Cs2Sr4BiSbO10 (C2/m)

Cs2Sr4BiSbO10 was built from RbSr2BiO5 (Immm) by replacing Rb by Cs, then replacing 50% of the Bi by Sb in an ordered pattern.

Structure relaxed by r2SCAN in the program VASP. Also run on that structure: G0W0@r2SCAN (VASP). Relaxed separately: PBEsol (VASP).

Computing times, on virtual CPUs of a shared Intel Xeon server
Method | k-points | One run
r2SCAN (VASP) | 4×4×3 | 4 min on 4 CPUs
PBEsol (VASP) | 4×4×3 | 3.8 min on 2 CPUs
mBJ (VASP) | 4×4×3 | 7.1 min on 2 CPUs
HSE06 (VASP) | 2×2×2 | 7 min on 12 CPUs
HSE12 (VASP) | 2×2×2 | 6.2 min on 8 CPUs
G0W0@r2SCAN (VASP) | 2×2×2 | 28 min on 16 CPUs
evGW0@r2SCAN (VASP) | 2×2×2 | 30 min on 16 CPUs
One run is the wall time to compute the 18-atom cell from scratch, at fixed geometry with those k-points, plus any analysis of its bands, orbitals and charges, which differs between methods. Semilocal runs correct the energies, forces and stresses of HSE06 (VASP) for a coarse k-mesh, and a single run's time leaves them out.

The G0W0@r2SCAN gap is rough, as its basis and k-mesh aren't fully converged. Spin-orbit coupling is left out of the properties listed below, though the crystal holds Bi and Sb. Optical values are for the mean permittivity over polarisations, from direct transitions, broadened by 0.1 eV or more, and lack excitons, local fields and phonons. They have a k-mesh of their own (6×6×4), which can leave them a few per cent off. For G0W0@r2SCAN they come from the transitions of r2SCAN, all moved by the difference between the direct gaps, which can jump by a few tenths of an eV where that gap changes its k-point or its bands. The onset of absorption is not the band gap. In tests on known crystals, it was typically 23% too low in PBEsol and 8% too low in r2SCAN.

data_Cs2Sr4BiSbO10
_symmetry_space_group_name_H-M 'C2/m'
_symmetry_Int_Tables_number 12
_cell_length_a 7.7
_cell_length_b 11.39
_cell_length_c 7.704
_cell_angle_alpha 90
_cell_angle_beta 113.95
_cell_angle_gamma 90
loop_
_atom_site_label
_atom_site_fract_x
_atom_site_fract_y
_atom_site_fract_z
O1 0.2405 0 0.7434
O2 0.1058 0.1311 0.3981
O3 0.3948 0.1386 0.1092
Cs1 0 0 0
Cs2 0 0.5 0.5
Sr1 0.2496 0.2754 0.2547
Sb1 0 0 0.5
Bi1 0 0.5 0

Property | Method and value
Band gap (eV) | r2SCAN gives 1.98, G0W0@r2SCAN gives 3.53, PBEsol gives 1.52
Formation energy (eV/atom) | r2SCAN gives −2.288, PBEsol gives −2.154
Volume per atom (Å³) | r2SCAN gives 17.15, PBEsol gives 16.92
Onset of strong absorption (10 per μm), in eV | r2SCAN gives 3.12, G0W0@r2SCAN gives 4.54, PBEsol gives 2.69

In r2SCAN the gap is indirect; the valence edge is mainly O p; the conduction edge is mainly O p and Bi s. The self-consistent evGW0@r2SCAN in the program VASP gives a band gap of 3.77 eV.

At 0 K, PBEsol finds no imaginary vibration at the zone centre.